Crystal record: BaCdFeH6 (F-43m)

This crystal was derived from BaCaFeH6 (F-43m; itself made from Ca2RuH6 by substitution) by replacing Ca by Cd.

The geometry is from PBEsol (VASP, 520 eV cutoff) under symmetry constraints. Single-point runs followed with G0W0@PBE (VASP). Values from the machine-learned potential SevenNet-0 and r2SCAN (GPAW) follow a separate relaxation.

Computing times, on virtual CPUs of a shared server
Method | k-points | One run
PBEsol (VASP) | 6×6×6 | not given
r2SCAN (GPAW) | 6×6×6 | 2.7 min on 2 CPUs
HSE06 (Quantum ESPRESSO) | 3×3×3 | not given
G0W0@PBE (VASP) | 3×3×3 | not given
SevenNet-0 | n/a | under 1 s on 1 CPU
One run is the wall time to compute the 9-atom cell from scratch, at fixed geometry with those k-points, plus any analysis of its bands, orbitals and charges, which differs between methods.

A machine-learned potential finds that this structure, once disturbed, distorts and gains at least 77 meV per atom. The G0W0@PBE k-mesh misses a band edge, which was reached by a step of 0.29 eV along the PBEsol bands. The properties listed below are for a state with no moment on Fe.

The crystal is cubic, F-43m (No. 216), with a = 7.255 Å. Its sites are H 24f (0, 0, 0.219); Cd 4d (1/4, 1/4, 3/4); Fe 4a (0, 0, 0); Ba 4c (1/4, 1/4, 1/4). Fe has 6 H at 1.59 Å.

Property | Method and value
Band gap (eV) | PBEsol gives 1.46, G0W0@PBE gives 1.85, r2SCAN gives 1.86
Formation energy (eV/atom) | PBEsol gives −0.193, SevenNet-0 gives −0.200, r2SCAN gives −0.143
Volume per atom (Å³) | PBEsol gives 10.61, SevenNet-0 gives 11.03, r2SCAN gives 10.97
Mean electronic permittivity | PBEsol gives 7.49
Highest TO phonon at Γ (cm⁻¹) | PBEsol gives 1703, SevenNet-0 gives 1606

In PBEsol the gap is nearly direct; the valence edge is mainly Fe d. The hybrid HSE06 in the program Quantum ESPRESSO disagrees on the band gap, giving 2.86 eV.

At 0 K, PBEsol finds no imaginary vibration at the zone centre, though SevenNet-0 finds it unstable, with imaginary vibration at the zone centre (down to 461i cm⁻¹).